Relaxed structures: Cu2InGaS4

Hydrostatic pressure was applied to Cu2InGaS4. The atoms and the lattice relaxed at each pressure.

Cu2InGaS4 (I-42m), relaxed in PBEsol (VASP):
{"group": "I-42m", "cell": {"a": 5.398, "c": 10.691}, "sites": [["Cu", "4d", 0, 0.5, 0.25], ["Ga", "2b", 0, 0, 0.5], ["In", "2a", 0, 0, 0], ["S", "8i", 0.2348, 0.2348, 0.6346]]}

Cu2InGaS4 (I-42m), at 1.5 GPa, relaxed in HSE06 (VASP):
{"group": "I-42m", "cell": {"a": 5.408, "c": 10.813}, "sites": [["Cu", "4d", 0, 0.5, 0.25], ["Ga", "2b", 0, 0, 0.5], ["In", "2a", 0, 0, 0], ["S", "8i", 0.2351, 0.2351, 0.6304]]}

Cu2InGaS4 (I-42m), at 1.5 GPa, relaxed in PBEsol (VASP):
{"group": "I-42m", "cell": {"a": 5.368, "c": 10.622}, "sites": [["Cu", "4d", 0, 0.5, 0.25], ["Ga", "2b", 0, 0, 0.5], ["In", "2a", 0, 0, 0], ["S", "8i", 0.2348, 0.2348, 0.6348]]}

Cu2InGaS4 (I-42m), at 1.5 GPa, relaxed in r2SCAN (VASP):
{"group": "I-42m", "cell": {"a": 5.396, "c": 10.701}, "sites": [["Cu", "4d", 0, 0.5, 0.25], ["Ga", "2b", 0, 0, 0.5], ["In", "2a", 0, 0, 0], ["S", "8i", 0.2346, 0.2346, 0.6331]]}

Cu2InGaS4 (I-42m), at 3 GPa, relaxed in HSE06 (VASP):
{"group": "I-42m", "cell": {"a": 5.381, "c": 10.74}, "sites": [["Cu", "4d", 0, 0.5, 0.25], ["Ga", "2b", 0, 0, 0.5], ["In", "2a", 0, 0, 0], ["S", "8i", 0.2351, 0.2351, 0.6309]]}

Cu2InGaS4 (I-42m), at 3 GPa, relaxed in PBEsol (VASP):
{"group": "I-42m", "cell": {"a": 5.341, "c": 10.559}, "sites": [["Cu", "4d", 0, 0.5, 0.25], ["Ga", "2b", 0, 0, 0.5], ["In", "2a", 0, 0, 0], ["S", "8i", 0.2347, 0.2347, 0.635]]}

Cu2InGaS4 (I-42m), at 3 GPa, relaxed in r2SCAN (VASP):
{"group": "I-42m", "cell": {"a": 5.369, "c": 10.633}, "sites": [["Cu", "4d", 0, 0.5, 0.25], ["Ga", "2b", 0, 0, 0.5], ["In", "2a", 0, 0, 0], ["S", "8i", 0.2346, 0.2346, 0.6334]]}

Cu2InGaS4 (I-42m), at 4.5 GPa, relaxed in HSE06 (VASP):
{"group": "I-42m", "cell": {"a": 5.344, "c": 10.644}, "sites": [["Cu", "4d", 0, 0.5, 0.25], ["Ga", "2b", 0, 0, 0.5], ["In", "2a", 0, 0, 0], ["S", "8i", 0.235, 0.235, 0.6314]]}

Cu2InGaS4 (I-42m), at 4.5 GPa, relaxed in PBEsol (VASP):
{"group": "I-42m", "cell": {"a": 5.316, "c": 10.499}, "sites": [["Cu", "4d", 0, 0.5, 0.25], ["Ga", "2b", 0, 0, 0.5], ["In", "2a", 0, 0, 0], ["S", "8i", 0.2346, 0.2346, 0.6352]]}

Cu2InGaS4 (I-42m), at 4.5 GPa, relaxed in r2SCAN (VASP):
{"group": "I-42m", "cell": {"a": 5.343, "c": 10.573}, "sites": [["Cu", "4d", 0, 0.5, 0.25], ["Ga", "2b", 0, 0, 0.5], ["In", "2a", 0, 0, 0], ["S", "8i", 0.2345, 0.2345, 0.6337]]}

Cu2InGaS4 (I-42m), at 6 GPa, relaxed in HSE06 (VASP):
{"group": "I-42m", "cell": {"a": 5.328, "c": 10.598}, "sites": [["Cu", "4d", 0, 0.5, 0.25], ["Ga", "2b", 0, 0, 0.5], ["In", "2a", 0, 0, 0], ["S", "8i", 0.2349, 0.2349, 0.6317]]}

Cu2InGaS4 (I-42m), at 6 GPa, relaxed in PBEsol (VASP):
{"group": "I-42m", "cell": {"a": 5.293, "c": 10.442}, "sites": [["Cu", "4d", 0, 0.5, 0.25], ["Ga", "2b", 0, 0, 0.5], ["In", "2a", 0, 0, 0], ["S", "8i", 0.2345, 0.2345, 0.6354]]}

Cu2InGaS4 (I-42m), at 6 GPa, relaxed in r2SCAN (VASP):
{"group": "I-42m", "cell": {"a": 5.32, "c": 10.513}, "sites": [["Cu", "4d", 0, 0.5, 0.25], ["Ga", "2b", 0, 0, 0.5], ["In", "2a", 0, 0, 0], ["S", "8i", 0.2345, 0.2345, 0.6339]]}
